Relaxed structures: Ni2B

In Ni2B, one B atom in 8 was replaced by Ga or In. All runs used one cell of 24 atoms, in which the atoms and the lattice relaxed.

Ni2B (I4/mcm), relaxed in r2SCAN+SOC:
{"group": "I4/mcm", "cell": {"a": 4.926, "c": 4.217}, "sites": [["B", "4a", 0, 0, 0.25], ["Ni", "8h", 0.169, 0.331, 0]]}

Ni2B (I4/mcm), relaxed in HSEsol:
{"group": "I4/mcm", "cell": {"a": 4.865, "c": 4.206}, "sites": [["B", "4a", 0, 0, 0.25], ["Ni", "8h", 0.1697, 0.3303, 0]]}

Ga substituting for B in Ni2B (I4/mcm), 1 in 8, relaxed in r2SCAN:
{"group": "I422", "cell": {"a": 7.101, "c": 8.54}, "sites": [["B", "2a", 0, 0, 0], ["B", "4c", 0, 0.5, 0], ["B", "4d", 0, 0.5, 0.25], ["B", "4e", 0, 0, 0.2325], ["Ga", "2b", 0, 0, 0.5], ["Ni", "16k", 0.0819, 0.2682, 0.368], ["Ni", "16k", 0.0848, 0.2487, 0.8772]]}

Ga substituting for B in Ni2B (I4/mcm), 1 in 8, relaxed in PBEsol:
{"group": "I422", "cell": {"a": 7.087, "c": 8.531}, "sites": [["B", "2a", 0, 0, 0], ["B", "4c", 0, 0.5, 0], ["B", "4d", 0, 0.5, 0.25], ["B", "4e", 0, 0, 0.2329], ["Ga", "2b", 0, 0, 0.5], ["Ni", "16k", 0.082, 0.268, 0.3678], ["Ni", "16k", 0.085, 0.2487, 0.8773]]}

Ga substituting for B in Ni2B (I4/mcm), 1 in 8, relaxed in r2SCAN+SOC:
{"group": "I422", "cell": {"a": 7.101, "c": 8.54}, "sites": [["B", "2a", 0, 0, 0], ["B", "4c", 0, 0.5, 0], ["B", "4d", 0, 0.5, 0.25], ["B", "4e", 0, 0, 0.2324], ["Ga", "2b", 0, 0, 0.5], ["Ni", "16k", 0.0819, 0.2682, 0.368], ["Ni", "16k", 0.0848, 0.2487, 0.8772]]}

Ga substituting for B in Ni2B (I4/mcm), 1 in 8, relaxed in HSE06:
{"group": "I422", "cell": {"a": 7.074, "c": 8.6}, "sites": [["B", "2a", 0, 0, 0], ["B", "4c", 0, 0.5, 0], ["B", "4d", 0, 0.5, 0.25], ["B", "4e", 0, 0, 0.2291], ["Ga", "2b", 0, 0, 0.5], ["Ni", "16k", 0.0798, 0.2698, 0.3676], ["Ni", "16k", 0.0844, 0.2482, 0.8776]]}

Ga substituting for B in Ni2B (I4/mcm), 1 in 8, relaxed in HSEsol:
{"group": "I422", "cell": {"a": 7.012, "c": 8.525}, "sites": [["B", "2a", 0, 0, 0], ["B", "4c", 0, 0.5, 0], ["B", "4d", 0, 0.5, 0.25], ["B", "4e", 0, 0, 0.2308], ["Ga", "2b", 0, 0, 0.5], ["Ni", "16k", 0.0805, 0.2689, 0.3675], ["Ni", "16k", 0.0848, 0.2485, 0.8776]]}

In substituting for B in Ni2B (I4/mcm), 1 in 8, relaxed in r2SCAN:
{"group": "I422", "cell": {"a": 7.226, "c": 8.602}, "sites": [["B", "2a", 0, 0, 0], ["B", "4c", 0, 0.5, 0], ["B", "4d", 0, 0.5, 0.25], ["B", "4e", 0, 0, 0.2176], ["In", "2b", 0, 0, 0.5], ["Ni", "16k", 0.084, 0.2813, 0.3668], ["Ni", "16k", 0.0867, 0.2475, 0.8771]]}

In substituting for B in Ni2B (I4/mcm), 1 in 8, relaxed in PBEsol:
{"group": "I422", "cell": {"a": 7.209, "c": 8.584}, "sites": [["B", "2a", 0, 0, 0], ["B", "4c", 0, 0.5, 0], ["B", "4d", 0, 0.5, 0.25], ["B", "4e", 0, 0, 0.2188], ["In", "2b", 0, 0, 0.5], ["Ni", "16k", 0.0842, 0.2806, 0.3666], ["Ni", "16k", 0.0868, 0.2479, 0.8771]]}

In substituting for B in Ni2B (I4/mcm), 1 in 8, relaxed in r2SCAN+SOC:
{"group": "I422", "cell": {"a": 7.226, "c": 8.603}, "sites": [["B", "2a", 0, 0, 0], ["B", "4c", 0, 0.5, 0], ["B", "4d", 0, 0.5, 0.25], ["B", "4e", 0, 0, 0.2176], ["In", "2b", 0, 0, 0.5], ["Ni", "16k", 0.084, 0.2812, 0.3668], ["Ni", "16k", 0.0867, 0.2476, 0.8771]]}

In substituting for B in Ni2B (I4/mcm), 1 in 8, relaxed in HSE06:
{"group": "I422", "cell": {"a": 7.203, "c": 8.664}, "sites": [["B", "2a", 0, 0, 0], ["B", "4c", 0, 0.5, 0], ["B", "4d", 0, 0.5, 0.25], ["B", "4e", 0, 0, 0.2145], ["In", "2b", 0, 0, 0.5], ["Ni", "16k", 0.0814, 0.2835, 0.3668], ["Ni", "16k", 0.0865, 0.2463, 0.8774]]}

In substituting for B in Ni2B (I4/mcm), 1 in 8, relaxed in HSEsol:
{"group": "I422", "cell": {"a": 7.133, "c": 8.589}, "sites": [["B", "2a", 0, 0, 0], ["B", "4c", 0, 0.5, 0], ["B", "4d", 0, 0.5, 0.25], ["B", "4e", 0, 0, 0.2167], ["In", "2b", 0, 0, 0.5], ["Ni", "16k", 0.082, 0.282, 0.3663], ["Ni", "16k", 0.0868, 0.247, 0.8777]]}
